Relaxed structures: PdCu2Sn4

In PdCu2Sn4, every Cu atom was replaced by Co, Ag or Au. Each began in the structure of PdCu2Sn4, and the atoms and the lattice relaxed within its symmetry.

PdCu2Sn4 (R-3m), relaxed in PBEsol (GPAW):
{"group": "R-3m", "cell": {"a": 4.25, "c": 26.872}, "sites": [["Cu", "6c", 0, 0, 0.0971], ["Pd", "3a", 0, 0, 0], ["Sn", "6c", 0, 0, 0.2008], ["Sn", "6c", 0, 0, 0.3796]]}

PdCo2Sn4 (R-3m), relaxed in PBEsol (GPAW):
{"group": "R-3m", "cell": {"a": 4.058, "c": 27.189}, "sites": [["Co", "6c", 0, 0, 0.0979], ["Pd", "3a", 0, 0, 0], ["Sn", "6c", 0, 0, 0.1992], ["Sn", "6c", 0, 0, 0.3856]]}

PdAg2Sn4 (R-3m), unstable to distortion according to a learned potential, relaxed in PBEsol (GPAW):
{"group": "R-3m", "cell": {"a": 4.365, "c": 28.666}, "sites": [["Ag", "6c", 0, 0, 0.0952], ["Pd", "3a", 0, 0, 0], ["Sn", "6c", 0, 0, 0.1978], ["Sn", "6c", 0, 0, 0.3731]]}

PdAu2Sn4 (R-3m), relaxed in PBEsol (GPAW):
{"group": "R-3m", "cell": {"a": 4.414, "c": 28.108}, "sites": [["Au", "6c", 0, 0, 0.0973], ["Pd", "3a", 0, 0, 0], ["Sn", "6c", 0, 0, 0.2009], ["Sn", "6c", 0, 0, 0.3742]]}

PdAu2Sn4 (R-3m), held on the lattice of PdCu2Sn4, relaxed in r2SCAN (VASP):
{"group": "R-3m", "cell": {"a": 4.279, "c": 27.053}, "sites": [["Au", "6c", 0, 0, 0.0978], ["Pd", "3a", 0, 0, 0], ["Sn", "6c", 0, 0, 0.2006], ["Sn", "6c", 0, 0, 0.3751]]}

PdAu2Sn4 (R-3m), held on the lattice of PdCu2Sn4, relaxed in PBEsol (GPAW):
{"group": "R-3m", "cell": {"a": 4.25, "c": 26.871}, "sites": [["Au", "6c", 0, 0, 0.0977], ["Pd", "3a", 0, 0, 0], ["Sn", "6c", 0, 0, 0.2007], ["Sn", "6c", 0, 0, 0.3751]]}
